Computed properties of Pd3TeSe5 (P3m1)

This crystal was built from Pt3TeSe5 (P3m1; itself made from PtSe2 by substitution) by replacing Pt by Pd.

How was it computed?
PBE+D3(BJ): plane-wave DFT (GPAW), gave the structure
optB86b-vdW: plane-wave DFT (VASP), relaxed for itself

Computing times, on virtual CPUs of a shared server
Method | k-points | One run
PBE+D3(BJ) (GPAW) | 10×10×3 | 1.9 min on 4 CPUs
optB86b-vdW (VASP) | 10×10×3 | not given
r2SCAN+rVV10 (VASP) | 10×10×3 | not given
One run is the wall time to compute the 9-atom cell from scratch, at fixed geometry with those k-points, plus any analysis of its bands, orbitals and charges, which differs between methods.

The density of states is a broadened average over interpolated bands, and can be 20% or more from the value at the Fermi level itself.

What does the calculation predict?
Method | Formation energy (eV/atom) | Volume per atom (Å³) | Density of states at E_F (states/eV per atom)
PBE+D3(BJ) | −0.302 | 19.99 | 0.43
optB86b-vdW | −0.300 | 20.60 | 0.43

It has no band gap in PBE+D3(BJ), and the states at the Fermi level are mainly Pd d and Se p.

Where are the atoms?
The crystal is trigonal (P3m1). Its primitive cell in POSCAR format:
Pd3TeSe5
1.0
1.9049 -3.2993 0
-3.8097 0 0
0 0 -14.3103
Se Te Pd
5 1 3
Direct
0.6667 0.3333 0.7496
0.6667 0.3333 0.424
0.3333 0.6667 0.5706
0.6667 0.3333 0.0998
0.3333 0.6667 0.2464
0.3333 0.6667 0.9062
0 0 0.0082
0 0 0.6603
0 0 0.335